Ag6Al3In (P1)

Ag6Al3In was modelled from Ag3Al2 (P-1) by replacing 25% of the Al by In in an ordered pattern.

Method
Our DFT code relaxed the cell in PBEsol, with our DFT code's soft PAW datasets, plane waves to 420 eV, Gaussian smearing of 0.1 eV. A copy was also relaxed with the hybrid HSE06 (our DFT code) and the machine-learned potential PET-MAD-S 1.6.

Computing times, on virtual CPUs of a shared AMD EPYC server
Method | k-points | One run
PBEsol (our DFT code) | 7×6×5 | 1.8 min on 1 CPU
SCAN+rVV10 (VASP) | 7×6×5 | not given
r2SCAN (our DFT code) | 7×6×5 | 2.4 min on 1 CPU
HSE06 (our DFT code) | 7×6×5 | 1.7 min on 8 CPUs
PET-MAD-S 1.6 | n/a | under 1 s on 1 CPU
One run is the wall time to compute the 10-atom cell from scratch, at fixed geometry with those k-points, plus any analysis of its bands, orbitals and charges, which differs between methods.

HSE06 tends to make a metal's bands too wide and its moments too large, so a GGA is often nearer to measurement. The density of states is a broadened average over interpolated bands, and can be 20% or more from the value at the Fermi level itself.

Structure
The crystal is triclinic (P1). Its primitive cell in fractional coordinates:
a, b, c = 5.175, 5.665, 6.376 Å; α, β, γ = 103.18°, 99.79°, 106.36°
In 0.0922 0.949 0.211
Al 0.9084 0.0507 0.7791
Al 0.4847 0.7432 0.9976
Al 0.5302 0.2573 0.9995
Ag 0.1024 0.4404 0.19
Ag 0.8917 0.5548 0.7978
Ag 0.2962 0.355 0.6201
Ag 0.6884 0.6443 0.3919
Ag 0.3188 0.8602 0.6241
Ag 0.687 0.145 0.389

Properties
Property | Method and value
Formation energy (eV/atom) | PBEsol gives −0.055, HSE06 gives −0.026, PET-MAD-S 1.6 gives −0.007
Volume per atom (Å³) | PBEsol gives 16.91, HSE06 gives 17.62, PET-MAD-S 1.6 gives 17.32
Bulk modulus (GPa) | PBEsol gives 100, PET-MAD-S 1.6 gives 82
Density of states within 0.4 eV of E_F (states/eV per atom) | PBEsol gives 0.28, HSE06 gives 0.22
Shear modulus (GPa) | PBEsol gives 33, PET-MAD-S 1.6 gives 20

It has no band gap in PBEsol. It has none in HSE06 either.

Stability
At 0 K, PBEsol finds no imaginary vibration at the zone centre. Its PBEsol energy of mixing from Ag3Al2 and Ag3In2 in the P-1 structure is +14 meV/atom.